Trigonal Fe7RhNi2 from first principles

This crystal was modelled from Ru7PtNi2 (P3m1; itself made from Ru by substitution) by replacing Pt by Rh, then replacing Ru by Fe.

Structure relaxed by PBEsol in our DFT code. Also run on that structure: r2SCAN (GPAW). Relaxed separately: the machine-learned potential PET-OMat-S.

Computing times, on virtual CPUs of a shared AMD EPYC server
Method | k-points | One run
PBEsol (our DFT code) | 15×15×2 | 2.3 min on 1 CPU
r2SCAN (GPAW) | 15×15×2 | not given
v2-sregTM (VASP) | 15×15×2 | not given
PET-OMat-S | n/a | under 1 s on 1 CPU
One run is the wall time to compute the 10-atom cell from scratch, at fixed geometry with those k-points, plus any analysis of its bands, orbitals and charges, which differs between methods.

The density of states is a broadened average over interpolated bands, and can be 20% or more from the value at the Fermi level itself. Bulk Fe7RhNi2 was computed with parallel spins. At its relaxed geometry under PBEsol, the lower of two antiparallel starts ends within 15 meV per magnetic atom, so the true order is left open.

{"space_group": "P3m1 (No. 156)", "abc_angstrom": [2.489, 2.489, 19.791], "angles": [90, 90, 120], "sites": [["Ni", "1a", 0, 0, 0.0499], ["Ni", "1a", 0, 0, 0.2536], ["Fe", "1b", 0.3333, 0.6667, 0.1518], ["Fe", "1b", 0.3333, 0.6667, 0.3546], ["Fe", "1a", 0, 0, 0.4503], ["Fe", "1b", 0.3333, 0.6667, 0.5462], ["Fe", "1a", 0, 0, 0.6416], ["Fe", "1a", 0, 0, 0.8546], ["Fe", "1b", 0.3333, 0.6667, 0.9492], ["Rh", "1b", 0.3333, 0.6667, 0.7481]]}

Formation energy (eV/atom): PET-OMat-S gives 0.062
Spin moment per atom (μB): r2SCAN gives 2.05
Volume per atom (Å³): PET-OMat-S gives 11.05
Bulk modulus (GPa): PET-OMat-S gives 119
Density of states at E_F (states/eV per atom): r2SCAN gives 1.02

The hybrid HSE06 in our DFT code has no result, as its electronic state failed the program's own checks.

At 0 K, PET-OMat-S finds no imaginary vibration at the zone centre. In PBEsol it is unstable against its elements.